Relaxed structures: C

A uniaxial stress strained pure C along [11-20]. Positive strain is tensile. The atoms and the rest of the lattice relaxed, so that the only stress is the imposed one.

C (R-3m), relaxed in r2SCAN+rVV10 (VASP):
{"group": "R-3m", "cell": {"a": 2.457, "c": 10.025}, "sites": [["C", "6c", 0, 0, 0.1667]]}

C (R-3m), relaxed in vdW-DF2 (VASP):
{"group": "R-3m", "cell": {"a": 2.477, "c": 10.56}, "sites": [["C", "6c", 0, 0, 0.3334]]}

C (R-3m), relaxed in LDA (GPAW):
{"group": "R-3m", "cell": {"a": 2.443, "c": 9.707}, "sites": [["C", "6c", 0, 0, 0.1666]]}

C (R-3m), -1.5% uniaxial strain along [11-20], relaxed in r2SCAN+rVV10 (VASP):
{"group": "C2/m", "cell": {"a": 4.267, "b": 2.42, "c": 3.616, "beta": 112.7}, "sites": [["C", "4i", 0.1662, 0, 0]]}

C (R-3m), -1.5% uniaxial strain along [11-20], relaxed in rev-vdW-DF2 (VASP):
{"group": "C2/m", "cell": {"a": 4.282, "b": 2.429, "c": 3.602, "beta": 112.84}, "sites": [["C", "4i", 0.1661, 0, 0.9999]]}

C (R-3m), -1.5% uniaxial strain along [11-20], relaxed in vdW-DF2 (VASP):
{"group": "C2/m", "cell": {"a": 4.3, "b": 2.439, "c": 3.784, "beta": 111.73}, "sites": [["C", "4i", 0.1663, 0, 0.9999]]}

C (R-3m), -1.5% uniaxial strain along [11-20], relaxed in LDA (GPAW):
{"group": "C2/m", "cell": {"a": 4.245, "b": 2.407, "c": 3.514, "beta": 113.16}, "sites": [["C", "4i", 0.1661, 0, 0.9998]]}

C (R-3m), -1.5% uniaxial strain along [11-20], relaxed in optB88-vdW (SIESTA):
{"group": "C2/m", "cell": {"a": 4.339, "b": 2.461, "c": 3.525, "beta": 113.8}, "sites": [["C", "4i", 0.166, 0, 0.9997]]}

C (R-3m), -0.75% uniaxial strain along [11-20], relaxed in r2SCAN+rVV10 (VASP):
{"group": "C2/m", "cell": {"a": 4.262, "b": 2.439, "c": 3.625, "beta": 112.88}, "sites": [["C", "4i", 0.1664, 0, 0]]}

C (R-3m), -0.75% uniaxial strain along [11-20], relaxed in rev-vdW-DF2 (VASP):
{"group": "C2/m", "cell": {"a": 4.276, "b": 2.447, "c": 3.611, "beta": 113.05}, "sites": [["C", "4i", 0.1664, 0, 0.9999]]}

C (R-3m), -0.75% uniaxial strain along [11-20], relaxed in vdW-DF2 (VASP):
{"group": "C2/m", "cell": {"a": 4.295, "b": 2.458, "c": 3.792, "beta": 111.93}, "sites": [["C", "4i", 0.1665, 0, 0.9999]]}

C (R-3m), -0.75% uniaxial strain along [11-20], relaxed in LDA (GPAW):
{"group": "C2/m", "cell": {"a": 4.239, "b": 2.425, "c": 3.522, "beta": 113.35}, "sites": [["C", "4i", 0.1663, 0, 0.9998]]}

C (R-3m), -0.75% uniaxial strain along [11-20], relaxed in optB88-vdW (SIESTA):
{"group": "C2/m", "cell": {"a": 4.333, "b": 2.48, "c": 3.534, "beta": 113.92}, "sites": [["C", "4i", 0.1663, 0, 0.9997]]}

C (R-3m), +0.75% uniaxial strain along [11-20], relaxed in r2SCAN+rVV10 (VASP):
{"group": "C2/m", "cell": {"a": 4.251, "b": 2.476, "c": 3.641, "beta": 113.27}, "sites": [["C", "4i", 0.1669, 0, 0]]}

C (R-3m), +0.75% uniaxial strain along [11-20], relaxed in rev-vdW-DF2 (VASP):
{"group": "C2/m", "cell": {"a": 4.265, "b": 2.484, "c": 3.625, "beta": 113.41}, "sites": [["C", "4i", 0.1668, 0, 0.9998]]}

C (R-3m), +0.75% uniaxial strain along [11-20], relaxed in vdW-DF2 (VASP):
{"group": "C2/m", "cell": {"a": 4.284, "b": 2.495, "c": 3.808, "beta": 112.36}, "sites": [["C", "4i", 0.1668, 0, 0.9999]]}

C (R-3m), +0.75% uniaxial strain along [11-20], relaxed in LDA (GPAW):
{"group": "C2/m", "cell": {"a": 4.226, "b": 2.462, "c": 3.538, "beta": 113.79}, "sites": [["C", "4i", 0.1668, 0, 0.9998]]}

C (R-3m), +0.75% uniaxial strain along [11-20], relaxed in optB88-vdW (SIESTA):
{"group": "C2/m", "cell": {"a": 4.322, "b": 2.517, "c": 3.546, "beta": 114.17}, "sites": [["C", "4i", 0.1668, 0, 0.9997]]}

C (R-3m), +1.5% uniaxial strain along [11-20], relaxed in r2SCAN+rVV10 (VASP):
{"group": "C2/m", "cell": {"a": 4.246, "b": 2.494, "c": 3.65, "beta": 113.53}, "sites": [["C", "4i", 0.167, 0, 0]]}

C (R-3m), +1.5% uniaxial strain along [11-20], relaxed in rev-vdW-DF2 (VASP):
{"group": "C2/m", "cell": {"a": 4.259, "b": 2.503, "c": 3.635, "beta": 113.71}, "sites": [["C", "4i", 0.167, 0, 0.9998]]}

C (R-3m), +1.5% uniaxial strain along [11-20], relaxed in vdW-DF2 (VASP):
{"group": "C2/m", "cell": {"a": 4.279, "b": 2.514, "c": 3.817, "beta": 112.62}, "sites": [["C", "4i", 0.1669, 0, 0.9999]]}

C (R-3m), +1.5% uniaxial strain along [11-20], relaxed in LDA (GPAW):
{"group": "C2/m", "cell": {"a": 4.22, "b": 2.48, "c": 3.545, "beta": 114.04}, "sites": [["C", "4i", 0.1671, 0, 0.9998]]}

C (R-3m), +1.5% uniaxial strain along [11-20], relaxed in optB88-vdW (SIESTA):
{"group": "C2/m", "cell": {"a": 4.316, "b": 2.536, "c": 3.556, "beta": 114.38}, "sites": [["C", "4i", 0.167, 0, 0.9997]]}

C (R-3m), +1.5% uniaxial strain along [11-20], other dimensions held, relaxed in r2SCAN+rVV10 (VASP):
{"group": "C2/m", "cell": {"a": 4.256, "b": 2.494, "c": 3.629, "beta": 113.01}, "sites": [["C", "4i", 0.167, 0, 0.9999]]}

C (R-3m), +1.5% uniaxial strain along [11-20], other dimensions held, relaxed in rev-vdW-DF2 (VASP):
{"group": "C2/m", "cell": {"a": 4.271, "b": 2.503, "c": 3.617, "beta": 113.18}, "sites": [["C", "4i", 0.1669, 0, 0.9998]]}

C (R-3m), +1.5% uniaxial strain along [11-20], other dimensions held, relaxed in vdW-DF2 (VASP):
{"group": "C2/m", "cell": {"a": 4.29, "b": 2.514, "c": 3.799, "beta": 112.11}, "sites": [["C", "4i", 0.1669, 0, 0.9999]]}

C (R-3m), +1.5% uniaxial strain along [11-20], other dimensions held, relaxed in LDA (GPAW):
{"group": "C2/m", "cell": {"a": 4.232, "b": 2.48, "c": 3.53, "beta": 113.56}, "sites": [["C", "4i", 0.167, 0, 0.9998]]}

C (R-3m), +1.5% uniaxial strain along [11-20], other dimensions held, relaxed in optB88-vdW (SIESTA):
{"group": "C2/m", "cell": {"a": 4.327, "b": 2.536, "c": 3.54, "beta": 114.05}, "sites": [["C", "4i", 0.1669, 0, 0.9997]]}
